Computed properties of LiAsO2 (P3m1)

This crystal was modelled from CuSbO2 (P3m1; itself made from BeO by substitution) by replacing Cu by Li, then replacing Sb by As.

How was it computed?
Our DFT code relaxed the cell in PBE+D3(BJ), with our DFT code's soft PAW datasets, plane waves to 420 eV, Gaussian smearing of 0.02 eV. That geometry also served for the hybrid HSE06@PBE (GPAW). A copy was also relaxed with the machine-learned potential SevenNet-0+D3(BJ).

Computing times, on virtual CPUs of a shared Intel Xeon (Granite Rapids) server
Method | k-points | One run
PBE+D3(BJ) (our DFT code) | 9×9×7 | 22 s on 1 CPU
r2SCAN+D3(BJ) (our DFT code) | 9×9×7 | 13 s on 1 CPU
HSE06@PBE (GPAW) | 5×5×4 | not given
SevenNet-0+D3(BJ) | n/a | under 1 s on 1 CPU
One run is the wall time to compute the 4-atom cell from scratch, at fixed geometry with those k-points, plus any analysis of its bands, orbitals and charges, which differs between methods.

A machine-learned potential finds that this structure, once disturbed, distorts and gains at least 167 meV per atom. The HSE06@PBE k-mesh misses a band edge, which was reached by a step of 0.51 eV along the PBE+D3(BJ) bands. In PBE+D3(BJ), the conduction edge lies off the points of symmetry and was only roughly located, which at times puts the electron mass 10% or more off.

What does the calculation predict?
Property | Method and value
Band gap (eV) | PBE+D3(BJ) gives 1.82, HSE06@PBE gives 2.56
Formation energy (eV/atom) | PBE+D3(BJ) gives −1.407, SevenNet-0+D3(BJ) gives −1.427
Volume per atom (Å³) | PBE+D3(BJ) gives 12.96, SevenNet-0+D3(BJ) gives 12.68
Harmonic-mean electron mass (m_e) | PBE+D3(BJ) gives 1.080
Harmonic-mean hole mass (m_e) | PBE+D3(BJ) gives 0.46

In PBE+D3(BJ) the gap is indirect; the conduction edge is mainly As p and O p.

What is known of its stability?
At 0 K, PBE+D3(BJ) finds it unstable against strain.

Where are the atoms?
The crystal is trigonal (P3m1). Its primitive cell in POSCAR format:
LiAsO2
1.0
3.6233 0 0
-1.8117 3.1379 0
0 0 4.5591
O Li As
2 1 1
Direct
0.3333 0.6667 0.4371
0.6667 0.3333 0.8671
0.3333 0.6667 0.9651
0.6667 0.3333 0.4857